Relaxed structures: Mn2Ir

The outermost plane of Ir on both faces of a (010) film of Mn2Ir was replaced by Co, Ru or Pt. The film has 24 atoms in its cell. They relaxed, at the in-plane lattice that an earlier step gave it.

A (010) film of Mn2Ir, about 7 Å thick, spin-polarized, not the ground state, relaxed in PBEsol (doubtful):
24
Lattice="7.8284 0 0 0 5.1198 0 0 0 18.4841" pbc="T T F"
Mn 3.52 0.614 6.282
Mn 0.394 3.174 6.282
Mn 6.272 0.751 6.386
Mn 5.471 3.311 6.386
Ir 1.048 0.708 6.572
Ir 2.866 3.268 6.572
Ir 4.515 1.866 8.206
Ir 7.227 4.426 8.206
Mn 7.173 1.897 8.255
Mn 4.569 4.457 8.255
Mn 1.936 1.975 8.521
Mn 1.979 4.535 8.521
Mn 5.85 0.585 9.963
Mn 5.893 3.145 9.963
Mn 3.259 0.662 10.229
Mn 0.655 3.222 10.229
Ir 0.601 0.694 10.278
Ir 3.313 3.254 10.278
Ir 4.962 1.852 11.912
Ir 6.78 4.412 11.912
Mn 2.358 1.809 12.098
Mn 1.556 4.369 12.098
Mn 7.434 1.946 12.202
Mn 4.308 4.506 12.202

A (010) film of Mn2Ir, about 7 Å thick, with Co for the outermost Ir, spin-polarized, relaxed in PBEsol (doubtful):
24
Lattice="7.8284 0 0 0 5.1198 0 0 0 18.9168" pbc="T T F"
Mn 5.916 0.624 6.779
Mn 3.099 0.656 6.814
Mn 0.816 3.216 6.814
Mn 5.826 3.184 6.779
Co 0.661 0.735 7.021
Co 3.253 3.295 7.021
Ir 4.599 1.883 8.53
Ir 7.144 4.443 8.53
Mn 7.193 1.917 8.641
Mn 1.972 1.968 8.55
Mn 1.942 4.528 8.55
Mn 4.549 4.477 8.641
Mn 3.279 0.643 10.275
Mn 0.635 3.203 10.275
Mn 5.886 0.592 10.367
Ir 0.685 0.677 10.387
Ir 3.229 3.237 10.387
Mn 5.856 3.152 10.367
Co 4.575 1.824 11.895
Co 7.167 4.384 11.895
Mn 2.002 1.936 12.138
Mn 7.013 1.904 12.103
Mn 1.912 4.496 12.138
Mn 4.73 4.464 12.103

A (010) film of Mn2Ir, about 7 Å thick, with Co for the outermost Ir, spin-polarized, relaxed in r2SCAN (doubtful):
24
Lattice="7.8284 0 0 0 5.1198 0 0 0 18.9168" pbc="T T F"
Mn 3.375 0.885 6.243
Mn 0.539 3.445 6.243
Mn 6.172 0.407 6.263
Mn 5.571 2.967 6.263
Co 0.865 0.93 6.459
Co 3.049 3.49 6.459
Mn 2.16 2.261 8.338
Mn 1.754 4.821 8.338
Ir 4.726 1.718 8.367
Mn 7.363 1.746 8.352
Mn 4.379 4.306 8.352
Ir 7.016 4.278 8.367
Ir 0.812 0.842 10.55
Ir 3.102 3.401 10.55
Mn 6.074 0.299 10.578
Mn 3.449 0.814 10.565
Mn 5.668 2.859 10.578
Mn 0.465 3.374 10.565
Co 4.779 1.63 12.458
Co 6.964 4.19 12.458
Mn 7.289 1.675 12.674
Mn 2.257 2.153 12.654
Mn 4.453 4.235 12.674
Mn 1.657 4.713 12.654

A (010) film of Mn2Ir, about 7 Å thick, with Ru for the outermost Ir, spin-polarized, relaxed in PBEsol (doubtful):
24
Lattice="7.8284 0 0 0 5.1198 0 0 0 18.9168" pbc="T T F"
Mn 3.504 0.594 6.55
Mn 0.41 3.154 6.55
Mn 6.248 0.795 6.66
Mn 5.494 3.355 6.66
Ru 1.053 0.714 6.812
Ru 2.861 3.273 6.812
Ir 4.497 1.889 8.432
Ir 7.246 4.448 8.432
Mn 7.161 1.916 8.501
Mn 4.581 4.476 8.501
Mn 1.931 1.935 8.718
Mn 1.983 4.495 8.718
Mn 5.845 0.625 10.198
Mn 5.898 3.185 10.198
Mn 3.247 0.644 10.416
Mn 0.667 3.204 10.416
Ir 0.583 0.671 10.484
Ir 3.332 3.231 10.484
Ru 4.967 1.846 12.105
Ru 6.775 4.406 12.105
Mn 2.334 1.765 12.257
Mn 1.58 4.325 12.257
Mn 7.418 1.966 12.367
Mn 4.324 4.526 12.367

A (010) film of Mn2Ir, about 7 Å thick, with Ru for the outermost Ir, spin-polarized, relaxed in r2SCAN (doubtful):
24
Lattice="7.8284 0 0 0 5.1198 0 0 0 18.9168" pbc="T T F"
Mn 6.304 0.276 6.226
Mn 3.49 0.752 6.201
Mn 5.439 2.836 6.226
Mn 0.425 3.312 6.201
Ru 0.983 0.784 6.542
Ru 2.931 3.344 6.542
Mn 7.098 1.79 8.315
Mn 4.645 4.35 8.315
Ir 4.476 1.756 8.445
Ir 7.266 4.316 8.445
Mn 1.933 2.166 8.491
Mn 1.981 4.726 8.491
Mn 5.848 0.394 10.426
Mn 5.895 2.954 10.426
Ir 0.562 0.804 10.471
Ir 3.352 3.364 10.471
Mn 3.183 0.77 10.602
Mn 0.731 3.33 10.602
Ru 4.897 1.776 12.375
Ru 6.845 4.335 12.375
Mn 7.404 1.808 12.716
Mn 2.39 2.284 12.69
Mn 4.339 4.368 12.716
Mn 1.524 4.844 12.69

A (010) film of Mn2Ir, about 7 Å thick, with Pt for the outermost Ir, spin-polarized, relaxed in PBEsol (doubtful):
24
Lattice="7.8284 0 0 0 5.1198 0 0 0 18.9168" pbc="T T F"
Mn 3.498 0.64 6.472
Mn 0.416 3.2 6.472
Mn 6.197 0.703 6.639
Mn 5.546 3.263 6.639
Pt 0.983 0.696 6.708
Pt 2.931 3.256 6.708
Ir 4.52 1.843 8.451
Mn 7.17 1.887 8.463
Mn 4.572 4.446 8.463
Ir 7.222 4.403 8.451
Mn 1.927 1.996 8.715
Mn 1.988 4.555 8.715
Mn 5.841 0.564 10.202
Mn 5.902 3.124 10.202
Ir 0.606 0.717 10.466
Mn 3.256 0.673 10.453
Mn 0.658 3.233 10.453
Ir 3.308 3.277 10.466
Pt 4.897 1.864 12.208
Pt 6.845 4.424 12.208
Mn 2.283 1.857 12.277
Mn 1.632 4.417 12.277
Mn 7.412 1.92 12.445
Mn 4.331 4.48 12.445
